Relaxed structures: YPO4

In YPO4, a fraction x of the Y atoms was replaced by Sc. Every composition used one cell of 12 atoms with 2 of these sites, and the atoms and the lattice relaxed.

YScP2O8 (I-4m2), relaxed in PBE (GPAW):
{"group": "I-4m2", "cell": {"a": 6.844, "c": 5.934}, "sites": [["O", "8i", 0, 0.1736, 0.3299], ["O", "8i", 0, 0.3198, 0.9126], ["P", "2b", 0, 0, 0.5], ["P", "2d", 0, 0.5, 0.75], ["Sc", "2a", 0, 0, 0], ["Y", "2c", 0, 0.5, 0.25]]}

YScP2O8 (I-4m2), relaxed in LDA (CP2K):
{"group": "I-4m2", "cell": {"a": 6.674, "c": 5.842}, "sites": [["O", "8i", 0, 0.1747, 0.3293], ["O", "8i", 0, 0.3179, 0.9127], ["P", "2b", 0, 0, 0.5], ["P", "2d", 0, 0.5, 0.75], ["Sc", "2a", 0, 0, 0], ["Y", "2c", 0, 0.5, 0.25]]}
